Ni2ZnGa (P4/mmm)

The starting structure is that of NiZn (Pm-3m), with half of the Zn replaced by Ga in one ordered arrangement.

How was it computed?
PBEsol: plane-wave DFT (VASP), gave the structure
SevenNet-0: machine-learned potential, relaxed for itself

Computing times, on virtual CPUs of a shared server
Method | k-points | One run
PBEsol (VASP) | 12×12×6 | 61 s on 1 CPU
r2SCAN (VASP) | 12×12×6 | 3.2 min on 1 CPU
SevenNet-0 | n/a | under 1 s on 1 CPU
One run is the wall time to compute the 4-atom cell from scratch, at fixed geometry with those k-points, plus any analysis of its bands, orbitals and charges, which differs between methods.

The density of states is a broadened average over interpolated bands, and can be 20% or more from the value at the Fermi level itself. The properties listed below are for a state with no moment on Ni. The Fermi velocity is from interpolated bands, which at times puts it 10 to 20% too low.

Where are the atoms?
The crystal is tetragonal (P4/mmm). Its primitive cell in JSON:
{"lattice_angstrom": [[2.8578, 0.0, 0.0], [0.0, 2.8578, 0.0], [0.0, 0.0, 5.7236]], "species": ["Ni", "Ni", "Zn", "Ga"], "fractional": [[0.0, 0.0, 0.744], [0.0, 0.0, 0.256], [0.5, 0.5, 0.0], [0.5, 0.5, 0.5]]}

What is known of its stability?
At 0 K, PBEsol finds no imaginary vibration at the zone centre.

What does the calculation predict?
Property | Method and value
Formation energy (eV/atom) | PBEsol gives −0.361, SevenNet-0 gives −0.321
Volume per atom (Å³) | PBEsol gives 11.69, SevenNet-0 gives 12.29
Bulk modulus (GPa) | PBEsol gives 173, SevenNet-0 gives 147
Density of states at E_F (states/eV per atom) | PBEsol gives 0.53
Shear modulus (GPa) | PBEsol gives 40, SevenNet-0 gives 28
Highest phonon at Γ (cm⁻¹) | PBEsol gives 234, SevenNet-0 gives 212
Mean Fermi velocity (10⁵ m/s) | PBEsol gives 5.3

It has no band gap in PBEsol, and the states at the Fermi level are mainly Ni d.